Relaxed structures: Si2CGe

In Si2CGe, every Si atom was replaced by Sn or Pb. Each began in the structure of Si2CGe, and the atoms and the lattice relaxed within its symmetry.

Sn2CGe (Cm), relaxed in PBEsol:
{"group": "Cm", "cell": {"a": 14.428, "b": 3.857, "c": 9.632, "beta": 105.88}, "sites": [["C", "2a", 0.1506, 0.5, 0.6465], ["C", "2a", 0.2598, 0, 0.4143], ["C", "2a", 0.4831, 0.5, 0.3591], ["Ge", "2a", 0.1149, 0.5, 0.0827], ["Ge", "2a", 0.3124, 0, 0.0256], ["Ge", "2a", 0.4357, 0.5, 0.7282], ["Sn", "2a", 0.0657, 0, 0.5901], ["Sn", "2a", 0.1107, 0, 0.2585], ["Sn", "2a", 0.2106, 0.5, 0.886], ["Sn", "2a", 0.2692, 0.5, 0.5397], ["Sn", "2a", 0.3888, 0, 0.3144], ["Sn", "2a", 0.4485, 0, 0.9048]]}

Pb2CGe (Cm), unstable to distortion according to a learned potential, relaxed in PBEsol:
{"group": "Cm", "cell": {"a": 13.877, "b": 3.621, "c": 11.469, "beta": 98.91}, "sites": [["C", "2a", 0.1267, 0.5, 0.6242], ["C", "2a", 0.2597, 0, 0.4117], ["C", "2a", 0.4865, 0.5, 0.377], ["Ge", "2a", 0.1809, 0.5, 0.0715], ["Ge", "2a", 0.312, 0, 0.0758], ["Ge", "2a", 0.4011, 0.5, 0.7425], ["Pb", "2a", 0.0333, 0, 0.5774], ["Pb", "2a", 0.1191, 0, 0.2734], ["Pb", "2a", 0.2078, 0.5, 0.8162], ["Pb", "2a", 0.2572, 0.5, 0.5266], ["Pb", "2a", 0.3921, 0, 0.3139], ["Pb", "2a", 0.4737, 0, 0.9398]]}
